Tetragonal Sr2ScRuO6 from first principles

Sr2ScRuO6 was modelled from Sr2ScRuO6 (Fm-3m) by rearranging the Sc and Ru atoms into a pattern of space group P4/mmm.

r2SCAN: meta-GGA DFT (VASP), gave the structure
SevenNet-0: machine-learned potential, relaxed for itself

Computing times, on virtual CPUs of a shared Intel Xeon server
Method | k-points | One run
r2SCAN (VASP) | 8×8×4 | not given
r2SCAN (GPAW) | 8×8×4 | 6.8 min on 8 CPUs
MVS (VASP) | 8×8×4 | not given
LAK (VASP) | 8×8×4 | not given
SevenNet-0 | n/a | under 1 s on 1 CPU
One run is the wall time to compute the 10-atom cell from scratch, at fixed geometry with those k-points, plus any analysis of its bands, orbitals and charges, which differs between methods.

A machine-learned potential finds that this structure, once disturbed, distorts and gains at least 9 meV per atom. The density of states is a broadened average over interpolated bands, and can be 20% or more from the value at the Fermi level itself.

data_Sr2ScRuO6
_symmetry_space_group_name_H-M 'P4/mmm'
_symmetry_Int_Tables_number 123
_cell_length_a 3.994
_cell_length_b 3.994
_cell_length_c 8.02
_cell_angle_alpha 90
_cell_angle_beta 90
_cell_angle_gamma 90
loop_
_atom_site_label
_atom_site_fract_x
_atom_site_fract_y
_atom_site_fract_z
O1 0 0.5 0.5
O2 0 0.5 0
O3 0.5 0.5 0.2632
Sc1 0.5 0.5 0
Ru1 0.5 0.5 0.5
Sr1 0 0 0.2326

Property | Method and value
Formation energy (eV/atom) | r2SCAN gives −2.629, SevenNet-0 gives −2.406
Volume per atom (Å³) | r2SCAN gives 12.79, SevenNet-0 gives 13.18
Bulk modulus (GPa) | SevenNet-0 gives 130
Density of states at E_F (states/eV per atom) | r2SCAN gives 0.67

It has no band gap in r2SCAN, and the states at the Fermi level are mainly Ru d and O p. The hybrid HSE06 in the program VASP has no result, as it failed a test of convergence. PBEsol+DMFT in the program w2dynamics has no result, as its moments came out too far above those with which the cell was relaxed.

At 0 K, SevenNet-0 finds it unstable, with imaginary vibration at the zone centre (down to 104i cm⁻¹).